BaEu2MoO6 (Fm-3m)

The starting structure is that of Ba3WO6 (Fm-3m), with the Ba on one of its sites replaced by Eu, and W replaced by Mo.

Method
VASP relaxed the atoms and the lattice in PBE+U, with PBE PAW potentials (O, Mo_pv, Ba_sv_GW, Eu), a 520 eV cutoff, Gaussian smearing of 0.05 eV, U = 4.38 eV on Mo d, U = 6 eV on Eu f and 5×5×5 k-points along the computed cell's own vectors. The spins are collinear and spin–orbit coupling is left out, so no moment has an orbital part. An atom's moment is the part within a sphere round it, so the atoms' moments needn't add up to the cell's. In a test, a search of spin orders like the one below ended with antiparallel spins for three in four known antiferromagnets, and with parallel ones for seven in eight ferromagnets.

Computing times, on virtual CPUs of a shared Intel Xeon server
Method | k-points | Work | Runs | Total CPU time
PBE+U (VASP) | 5×5×5 | 1 cell of 10 atoms, relaxed | 5 | 3.3 h
A total includes any relaxation, mostly from another method's geometry, and further runs for band edges, spin states, other properties or references, whose cells and meshes can differ.

A machine-learned potential finds that the relaxed structure, once disturbed, distorts and gains about 374 meV per atom or more. The PBE+U formation energy is against the pure elements, each relaxed by the same method but with no U on Mo. It includes the fitted corrections of Wang et al. (2021) that the Materials Project uses: −0.687 eV for each O and −3.202 eV for each Mo. In a test on known compounds, such values lay typically 0.05 eV per atom from measured enthalpies, and over 0.18 in one case of ten. It doesn't show whether the crystal is stable against other compounds.

Results
Property | Method and value
Net spin moment of the 10-atom cell | PBE+U gives 14.00 μB
Formation energy | PBE+U gives −2.584 eV/atom
Volume | PBE+U gives 17.04 Å³ per atom

In PBE+U the state given has parallel spins, and a gap at the computed k-points. Its spins started with sizes of 1 μB on Mo and 7 μB on Eu. The crystal was first relaxed from a start with parallel spins, and two other patterns of signs were then tried at that geometry. The first state is the one given. The nearest other had antiparallel spins that cancel, and lay within 1 meV per atom of Eu of it, above or below. So small a difference leaves the true order open. The relaxation kept the symmetry of the atoms and their starting spins. Any distortions of under 0.02 Å were then averaged out.

Structure
The crystal is cubic (Fm-3m). Its 10-atom cell in extended XYZ format, in Å:
10
Lattice="0 4.4001 4.4001 4.4001 0 4.4001 4.4001 4.4001 0" pbc="T T T"
O 4.4 6.877 4.4
O 6.877 4.4 4.4
O 1.924 4.4 4.4
O 4.4 4.4 1.924
O 4.4 1.924 4.4
O 4.4 4.4 6.877
Mo 0 0 0
Ba 4.4 4.4 4.4
Eu 6.6 6.6 6.6
Eu 2.2 2.2 2.2

Spin moments in μB, in the same order of atoms:
PBE+U: −0.02 −0.02 −0.02 −0.02 −0.02 −0.02 0.00 0.00 6.74 6.74